Computed properties of HfZrN2 (P63/mmc)

The starting structure is a calculated one from the Alexandria database (agm005676223).

Structure relaxed by PBEsol in a DFT program. Relaxed separately: the machine-learned potential PET-MAD-S 1.6 and r2SCAN.

Computing times, on virtual CPUs of a shared AMD EPYC server
Method | k-points | One run
PBEsol | 14×14×4 | 29 s on 1 CPU
r2SCAN | 14×14×4 | 40 s on 1 CPU
HSE06 | 11×11×3 | 35 s on 4 CPUs
PET-MAD-S 1.6 | n/a | under 1 s on 1 CPU
One run is the wall time to compute the 8-atom cell from scratch, at fixed geometry with those k-points, plus any analysis of its bands, orbitals and charges, which differs between methods.

The resistivity is only the part that phonons cause in a perfect, ordered crystal, by the Boltzmann equation with harmonic phonons and no thermal expansion. In tests, half of 74 compounds measured 1.1 to 2 times r2SCAN's value, or 1.2 to 2.1 times PBEsol's, in part from their defects. A quarter measured more, carbides often several times as much, and a few about a third less than was computed. Spin-orbit coupling is left out, and can matter with Hf: in tests with Ta, W, Re, Ir and Pt, leaving it out put the resistivity 4 to 36% low. The mean over directions is the inverse of the mean conductivity, and is near a polycrystal's value.

Property | Method and value
Formation energy (eV/atom) | PBEsol gives −1.941, PET-MAD-S 1.6 gives −2.000, r2SCAN gives −1.973
Volume per atom (Å³) | PBEsol gives 11.62, PET-MAD-S 1.6 gives 11.93, r2SCAN gives 11.88
Resistivity from phonons at 300 K (mean over directions), in μΩ cm | PBEsol gives 23.3
Bulk modulus (GPa) | PBEsol gives 271, PET-MAD-S 1.6 gives 217

It has no band gap in PBEsol, and the states at the Fermi level are mainly Zr d and Hf d. It has none in HSE06 either.

At 0 K, PBEsol finds no imaginary vibration in a supercell of 400 atoms.

data_HfZrN2
_symmetry_space_group_name_H-M 'P63/mmc'
_symmetry_Int_Tables_number 194
_cell_length_a 3.172
_cell_length_b 3.172
_cell_length_c 10.672
_cell_angle_alpha 90
_cell_angle_beta 90
_cell_angle_gamma 120
loop_
_atom_site_label
_atom_site_fract_x
_atom_site_fract_y
_atom_site_fract_z
N1 0.6667 0.3333 0.1174
Zr1 0.3333 0.6667 0.25
Hf1 0 0 0